Relaxed structures: Cd6S5Se

In Cd6S5Se, one Cd atom in 12 (site 1 of 4) was replaced by Zn, Ga or In. All runs used one cell of 24 atoms, in which the atoms and the lattice relaxed.

Cd6S5Se (R3), relaxed in r2SCAN:
{"group": "R3", "cell": {"a": 7.262, "c": 20.447}, "sites": [["Cd", "3a", 0, 0, 0.0019], ["Cd", "3a", 0, 0, 0.3302], ["Cd", "3a", 0, 0, 0.6645], ["Cd", "9b", 0.0027, 0.6575, 0.5012], ["S", "3a", 0, 0, 0.1267], ["S", "3a", 0, 0, 0.7901], ["S", "9b", 0.0028, 0.6667, 0.6259], ["Se", "3a", 0, 0, 0.4594]]}

Cd6S5Se (R3), relaxed in r2SCAN+D4:
{"group": "R3", "cell": {"a": 7.234, "c": 20.371}, "sites": [["Cd", "3a", 0, 0, 0.002], ["Cd", "3a", 0, 0, 0.3302], ["Cd", "3a", 0, 0, 0.6644], ["Cd", "9b", 0.0029, 0.6575, 0.5012], ["S", "3a", 0, 0, 0.1267], ["S", "3a", 0, 0, 0.7899], ["S", "9b", 0.003, 0.6667, 0.6259], ["Se", "3a", 0, 0, 0.4594]]}

Zn substituting for Cd (site 1 of 4) in Cd6S5Se (R3), 1 in 12, relaxed in r2SCAN:
24
Lattice="3.6108 -6.2358 -0.0033 3.6086 6.2346 -0.0057 -3.6262 -2.0804 13.5464" pbc="T T T"
Cd 3.626 2.113 0.005
Cd 0.033 -0.028 0.089
Se 3.463 -2.084 2.62
S 0.067 -0.124 2.64
S 3.671 2.208 2.574
Zn 1.114 -2.092 3.414
Cd 4.836 0.07 3.371
Cd 1.255 2.026 3.398
S 1.178 -2.1 5.766
S 4.79 0.016 5.915
S 1.211 2.078 5.942
Cd 3.563 -2.074 6.681
Cd -0.003 -0.033 6.663
Cd 0.009 -4.132 6.774
S 3.572 -2.07 9.248
S 0.007 -4.149 9.322
Se -0.016 -0.029 9.304
Cd 1.214 2.149 10.115
Cd 1.117 -6.257 10.194
Cd 1.247 -2.138 10.244
S 1.188 -6.258 12.748
S 1.185 2.094 12.662
S 1.217 -2.078 12.785
Cd -0.038 -4.168 13.528

Zn substituting for Cd (site 1 of 4) in Cd6S5Se (R3), 1 in 12, relaxed in PBEsol:
24
Lattice="3.5766 -6.1795 -0.003 3.5751 6.1787 -0.005 -3.5905 -2.0615 13.4345" pbc="T T T"
Cd 3.591 2.092 0.004
Cd 0.031 -0.026 0.088
S 3.635 2.183 2.548
Se 3.434 -2.065 2.598
S 0.065 -0.118 2.616
Cd 4.791 0.071 3.346
Zn 1.101 -2.074 3.385
Cd 1.245 2.006 3.371
S 1.168 -2.082 5.723
S 4.746 0.016 5.868
S 1.201 2.059 5.892
Cd 3.531 -2.056 6.628
Cd -0.002 -0.033 6.61
Cd 0.009 -4.095 6.721
S 0.008 -4.11 9.245
S 3.541 -2.05 9.17
Se -0.013 -0.026 9.228
Cd 1.205 2.133 10.037
Cd 1.106 -6.199 10.111
Cd 1.238 -2.118 10.16
S 1.177 -6.201 12.641
S 1.175 2.076 12.56
S 1.206 -2.06 12.676
Cd -0.035 -4.13 13.416

Zn substituting for Cd (site 1 of 4) in Cd6S5Se (R3), 1 in 12, relaxed in r2SCAN+D4:
24
Lattice="3.5966 -6.2108 -0.0034 3.5943 6.2095 -0.006 -3.6127 -2.0722 13.4963" pbc="T T T"
Cd 3.612 2.106 0.003
Cd 0.034 -0.028 0.092
Se 3.448 -2.076 2.61
S 0.067 -0.123 2.632
S 3.656 2.2 2.562
Zn 1.109 -2.085 3.402
Cd 4.816 0.071 3.355
Cd 1.251 2.018 3.386
S 1.172 -2.093 5.744
S 4.77 0.017 5.891
S 1.207 2.07 5.92
Cd -0.004 -0.034 6.638
Cd 3.547 -2.065 6.653
Cd 0.01 -4.115 6.751
S 3.555 -2.061 9.209
S 0.008 -4.132 9.289
Se -0.017 -0.031 9.27
Cd 1.207 2.141 10.073
Cd 1.112 -6.233 10.157
Cd 1.243 -2.13 10.211
S 1.179 2.087 12.611
S 1.183 -6.233 12.702
S 1.212 -2.07 12.741
Cd -0.04 -4.152 13.478

Ga substituting for Cd (site 1 of 4) in Cd6S5Se (R3), 1 in 12, relaxed in r2SCAN:
24
Lattice="3.6347 -6.2774 -0.002 3.6319 6.2757 -0.0063 -3.6484 -2.096 13.6046" pbc="T T T"
Cd 0.031 -0.03 0.041
Se 3.477 -2.099 2.623
S 3.711 2.251 2.595
S 0.082 -0.154 2.654
Ga 1.143 -2.104 3.436
Cd 4.869 0.072 3.405
Cd 1.263 2.033 3.429
S 1.182 -2.11 5.782
S 4.819 0.016 5.943
S 1.215 2.093 5.967
Cd 3.61 -2.087 6.741
Cd -0.02 -0.009 6.721
Cd -0.008 -4.183 6.823
S 3.594 -2.086 9.3
S 0.008 -4.177 9.368
Se -0.015 -0.035 9.357
Cd 1.223 2.16 10.148
Cd 1.124 -6.299 10.239
Cd 1.255 -2.158 10.289
S 1.19 2.104 12.713
S 1.197 -6.3 12.814
S 1.223 -2.094 12.849
Cd -0.043 -4.197 13.53
Cd 0.001 0.031 13.563

Ga substituting for Cd (site 1 of 4) in Cd6S5Se (R3), 1 in 12, relaxed in PBEsol:
24
Lattice="3.5995 -6.22 -0.0014 3.5979 6.2191 -0.0055 -3.6116 -2.0772 13.4946" pbc="T T T"
Cd 0.029 -0.028 0.04
Se 3.462 -2.079 2.596
S 0.074 -0.137 2.624
S 3.669 2.214 2.564
Ga 1.132 -2.086 3.407
Cd 4.823 0.074 3.385
Cd 1.254 2.013 3.407
S 1.172 -2.092 5.753
S 4.774 0.016 5.9
S 1.205 2.073 5.922
Cd 3.577 -2.068 6.688
Cd -0.018 -0.009 6.669
Cd -0.007 -4.145 6.772
S 3.562 -2.065 9.223
S 0.009 -4.137 9.293
Se -0.012 -0.032 9.282
Cd 1.213 2.145 10.072
Cd 1.112 -6.24 10.156
Cd 1.246 -2.137 10.205
S 1.18 2.085 12.611
S 1.185 -6.244 12.704
S 1.213 -2.077 12.739
Cd -0.039 -4.16 13.42
Cd 0.001 0.028 13.451

Ga substituting for Cd (site 1 of 4) in Cd6S5Se (R3), 1 in 12, relaxed in r2SCAN+D4:
24
Lattice="3.6205 -6.2527 -0.0019 3.6173 6.2508 -0.0067 -3.6346 -2.0882 13.5492" pbc="T T T"
Cd 0.032 -0.03 0.045
Se 3.464 -2.092 2.613
S 0.082 -0.153 2.644
S 3.696 2.241 2.582
Ga 1.139 -2.096 3.422
Cd 4.849 0.073 3.385
Cd 1.26 2.025 3.413
S 1.177 -2.103 5.76
S 4.799 0.016 5.916
S 1.21 2.084 5.943
Cd 3.594 -2.079 6.71
Cd -0.021 -0.01 6.693
Cd -0.007 -4.166 6.797
S 0.009 -4.161 9.332
S 3.578 -2.077 9.258
Se -0.016 -0.038 9.319
Cd 1.217 2.152 10.103
Cd 1.118 -6.275 10.2
Cd 1.251 -2.15 10.252
S 1.184 2.097 12.658
S 1.191 -6.277 12.763
S 1.218 -2.086 12.801
Cd -0.045 -4.181 13.475
Cd 0 0.032 13.507

In substituting for Cd (site 1 of 4) in Cd6S5Se (R3), 1 in 12, relaxed in r2SCAN:
24
Lattice="3.6451 -6.3162 0.0017 3.6451 6.3162 0.0005 -3.6411 -2.1067 13.732" pbc="T T T"
S 3.649 2.103 2.533
Se 3.654 -2.105 2.575
S 0.002 0.001 2.591
In 1.145 -2.121 3.47
Cd 4.886 0.073 3.492
Cd 1.27 2.047 3.488
S 1.208 -2.12 6.037
S 4.85 0.017 6.033
S 1.235 2.107 6.029
Cd -0.009 0.02 6.835
Cd -0.009 -4.227 6.932
Cd 3.667 -2.105 6.863
S 3.65 -2.107 9.424
S 0.002 -4.213 9.48
Se 0.004 -0.002 9.473
Cd 1.141 -6.333 10.325
Cd 1.27 -2.167 10.319
Cd 1.243 2.178 10.325
S 1.207 -6.335 12.888
S 1.236 -2.107 12.883
S 1.205 2.12 12.89
Cd 0.001 -4.212 13.616
Cd 0.001 -0.005 13.646
Cd 3.646 -2.105 13.726

In substituting for Cd (site 1 of 4) in Cd6S5Se (R3), 1 in 12, relaxed in PBEsol:
24
Lattice="3.6138 -6.261 0.0012 3.6136 6.2609 0.0002 -3.611 -2.0881 13.5915" pbc="T T T"
S 3.614 2.081 2.508
Se 3.632 -2.087 2.551
S 0 0.006 2.569
In 1.139 -2.102 3.426
Cd 4.844 0.076 3.458
Cd 1.261 2.027 3.457
S 1.194 -2.101 5.974
S 4.807 0.018 5.975
S 1.223 2.089 5.973
Cd 3.632 -2.086 6.784
Cd -0.011 0.019 6.76
Cd -0.01 -4.189 6.857
S 3.614 -2.089 9.322
S 0.002 -4.175 9.382
Se 0.002 -0.004 9.377
Cd 1.127 -6.278 10.217
Cd 1.26 -2.15 10.219
Cd 1.231 2.161 10.214
S 1.196 -6.28 12.757
S 1.225 -2.089 12.757
S 1.193 2.101 12.755
Cd -0.002 -4.176 13.476
Cd 0 -0.003 13.505
Cd 3.615 -2.089 13.587

In substituting for Cd (site 1 of 4) in Cd6S5Se (R3), 1 in 12, relaxed in r2SCAN+D4:
24
Lattice="3.6301 -6.2917 0.0022 3.6303 6.2918 0.0012 -3.624 -2.0984 13.6781" pbc="T T T"
S 3.632 2.091 2.518
Se 3.641 -2.097 2.565
S 0.001 0.005 2.58
In 1.138 -2.113 3.458
Cd 4.866 0.074 3.479
Cd 1.266 2.04 3.473
S 1.205 -2.113 6.02
S 4.832 0.018 6.01
S 1.233 2.099 6.005
Cd 3.655 -2.097 6.834
Cd -0.006 0.02 6.808
Cd -0.007 -4.211 6.907
S 0.003 -4.197 9.445
S 3.638 -2.1 9.385
Se 0.006 -0.001 9.437
Cd 1.137 -6.309 10.286
Cd 1.268 -2.159 10.277
Cd 1.239 2.171 10.289
S 1.203 -6.31 12.838
S 1.234 -2.099 12.831
S 1.201 2.112 12.843
Cd 0.003 -4.195 13.564
Cd 0.003 -0.006 13.59
Cd 3.631 -2.096 13.676
